Relaxed structures: Fe2HfSi2

Films of Fe2HfSi2 with (010) faces were cut to different thicknesses. Each has the bulk's composition, and bare surfaces. The in-plane lattice was held at the bulk's, and all atoms relaxed.

Fe2HfSi2 (Pbcm), spin-polarized, relaxed in PBEsol:
{"group": "Pbcm", "cell": {"a": 7.352, "b": 6.948, "c": 4.975}, "sites": [["Fe", "4c", 0.3898, 0.25, 0], ["Fe", "4d", 0.1085, 0.5166, 0.75], ["Hf", "4d", 0.249, 0.5928, 0.25], ["Si", "4c", 0.0564, 0.25, 0], ["Si", "4d", 0.4144, 0.5484, 0.75]]}

The (010) surface of Fe2HfSi2 (Pbcm), 3.5 Å film, spin-polarized, relaxed in PBEsol:
10
Lattice="4.9749 0 0 0 7.3521 0 0 0 16.2416" pbc="T T F"
Si 3.731 4.194 6.706
Hf 1.244 5.408 7.076
Fe 3.731 6.417 7.062
Si 0 0.685 8.121
Si 2.487 0.685 8.121
Fe 0 2.958 8.121
Fe 2.487 2.958 8.121
Hf 3.731 5.408 9.166
Fe 1.244 6.417 9.18
Si 1.244 4.194 9.536

The (010) surface of Fe2HfSi2 (Pbcm), 6.9 Å film, spin-polarized, relaxed in PBEsol (doubtful):
20
Lattice="4.9749 0 0 0 7.3521 0 0 0 19.7139" pbc="T T F"
Fe 3.731 6.299 6.678
Si 3.731 4.096 6.804
Hf 1.244 5.301 7.172
Si 0.015 0.426 7.982
Si 2.472 0.426 7.982
Fe 0.03 2.795 8.207
Fe 2.458 2.795 8.207
Hf 3.731 5.615 9.19
Si 1.244 4.277 9.591
Fe 1.244 6.535 9.766
Fe 3.731 0.817 9.948
Si 3.731 3.075 10.123
Hf 1.244 1.737 10.524
Fe 2.517 4.557 11.507
Fe 4.945 4.557 11.507
Si 2.503 6.926 11.732
Si 4.959 6.926 11.732
Hf 3.731 2.051 12.542
Si 1.244 3.257 12.91
Fe 1.244 1.053 13.036

The (010) surface of Fe2HfSi2 (Pbcm), 10.4 Å film, spin-polarized, relaxed in PBEsol (doubtful):
30
Lattice="4.9749 0 0 0 7.3521 0 0 0 23.1862" pbc="T T F"
Fe 3.731 6.335 6.677
Si 3.731 4.131 6.792
Hf 1.244 5.326 7.161
Si 0.015 0.482 7.954
Si 2.472 0.482 7.954
Fe 2.488 2.854 8.255
Fe 4.974 2.854 8.255
Hf 3.731 5.63 9.155
Si 1.244 4.335 9.603
Fe 1.244 6.58 9.733
Fe 3.731 0.869 9.921
Si 3.731 3.12 10.241
Hf 1.244 1.835 10.488
Fe 0 4.585 11.593
Fe 2.487 4.585 11.593
Si 0 7.004 11.593
Si 2.487 7.004 11.593
Hf 3.731 1.835 12.698
Si 1.244 3.12 12.945
Fe 1.244 0.869 13.265
Fe 3.731 6.58 13.454
Si 3.731 4.335 13.583
Hf 1.244 5.63 14.031
Fe 0.001 2.854 14.931
Fe 2.487 2.854 14.931
Si 2.503 0.482 15.232
Si 4.96 0.482 15.232
Hf 3.731 5.326 16.025
Si 1.244 4.131 16.394
Fe 1.244 6.335 16.509

The (010) surface of Fe2HfSi2 (Pbcm), 13.9 Å film, spin-polarized, relaxed in PBEsol (doubtful):
40
Lattice="4.9749 0 0 0 7.3521 0 0 0 26.6585" pbc="T T F"
Fe 3.731 6.298 6.68
Si 3.731 4.093 6.792
Hf 1.244 5.286 7.173
Si 0.013 0.458 7.944
Si 2.474 0.458 7.944
Fe 0.006 2.831 8.265
Fe 2.482 2.831 8.265
Hf 3.731 5.596 9.143
Si 1.244 4.316 9.639
Fe 1.244 6.564 9.704
Fe 3.731 0.836 9.917
Si 3.731 3.087 10.246
Hf 1.244 1.806 10.485
Fe 2.505 4.525 11.639
Fe 4.957 4.525 11.639
Si 2.491 6.955 11.566
Si 4.971 6.955 11.566
Hf 3.731 1.821 12.691
Si 1.244 3.055 12.967
Fe 1.244 0.81 13.229
Fe 3.731 6.542 13.43
Si 3.731 4.297 13.691
Hf 1.244 5.531 13.968
Fe 0.018 2.827 15.019
Fe 2.47 2.827 15.019
Si 0.004 0.397 15.092
Si 2.484 0.397 15.092
Hf 3.731 5.546 16.173
Si 1.244 4.266 16.413
Fe 1.244 6.516 16.741
Fe 3.731 0.788 16.954
Si 3.731 3.037 17.019
Hf 1.244 1.756 17.516
Fe 2.493 4.521 18.394
Fe 4.969 4.521 18.394
Si 2.501 6.894 18.714
Si 4.961 6.894 18.714
Hf 3.731 2.066 19.486
Si 1.244 3.259 19.866
Fe 1.244 1.054 19.979
